Relaxed structures: CdTe

Films of CdTe with (11-20) faces were cut to different thicknesses. Each has the bulk's composition, and bare surfaces. The in-plane lattice was held at the bulk's, and all atoms relaxed.

The (11-20) surface of CdTe (P63mc), 7.0 Å film, relaxed in PBE:
12
Lattice="7.6656 0 0 0 8.0973 0 0 0 17.6749" pbc="T T F"
Te 6.667 1.509 6.329
Te 2.834 6.588 6.329
Cd 4.028 0.916 7.005
Cd 0.195 7.182 7.005
Cd 7.488 2.599 8.837
Te 2.763 2.696 8.837
Te 6.596 5.402 8.837
Cd 3.656 5.499 8.837
Cd 4.028 0.916 10.67
Cd 0.195 7.182 10.67
Te 6.667 1.509 11.346
Te 2.834 6.588 11.346

The (11-20) surface of CdTe (P63mc), 9.3 Å film, relaxed in PBE:
16
Lattice="7.6656 0 0 0 8.0973 0 0 0 20.0123" pbc="T T F"
Te 6.679 1.457 6.296
Te 2.846 6.641 6.296
Cd 4.07 0.911 7.114
Cd 0.237 7.187 7.114
Cd 7.554 2.651 8.706
Cd 3.721 5.447 8.706
Te 2.792 2.703 8.89
Te 6.625 5.395 8.89
Te 6.625 1.346 11.122
Te 2.792 6.751 11.122
Cd 3.721 1.398 11.307
Cd 7.554 6.699 11.307
Cd 0.237 3.138 12.898
Cd 4.07 4.959 12.898
Te 2.846 2.592 13.716
Te 6.679 5.505 13.716

The (11-20) surface of CdTe (P63mc), 11.7 Å film, relaxed in PBE:
20
Lattice="7.6656 0 0 0 8.0973 0 0 0 22.3498" pbc="T T F"
Te 6.708 1.477 6.322
Te 2.876 6.62 6.322
Cd 4.094 0.904 7.085
Cd 0.261 7.193 7.085
Cd 7.57 2.642 8.761
Te 2.803 2.713 8.836
Te 6.635 5.384 8.836
Cd 3.737 5.455 8.761
Cd 3.747 1.362 11.175
Te 6.638 1.363 11.175
Te 2.805 6.735 11.175
Cd 7.58 6.735 11.175
Te 2.803 2.713 13.514
Te 6.635 5.384 13.514
Cd 7.57 2.642 13.589
Cd 3.737 5.455 13.589
Cd 4.094 0.904 15.265
Cd 0.261 7.193 15.265
Te 6.708 1.477 16.028
Te 2.876 6.62 16.028

The (11-20) surface of CdTe (P63mc), 14.0 Å film, relaxed in PBE:
24
Lattice="7.6656 0 0 0 8.0973 0 0 0 24.6872" pbc="T T F"
Te 6.714 1.464 6.307
Te 2.881 6.633 6.307
Cd 4.101 0.91 7.1
Cd 0.268 7.188 7.1
Cd 7.59 2.654 8.724
Cd 3.757 5.443 8.724
Te 2.819 2.709 8.867
Te 6.652 5.388 8.867
Te 6.648 1.354 11.129
Te 2.815 6.743 11.129
Cd 3.769 1.357 11.225
Cd 7.601 6.74 11.225
Cd 7.601 2.692 13.463
Cd 3.769 5.406 13.463
Te 2.815 2.694 13.558
Te 6.648 5.403 13.558
Te 6.652 1.339 15.82
Te 2.819 6.758 15.82
Cd 3.757 1.394 15.963
Cd 7.59 6.703 15.963
Cd 0.268 3.139 17.587
Cd 4.101 4.958 17.587
Te 2.881 2.584 18.38
Te 6.714 5.513 18.38
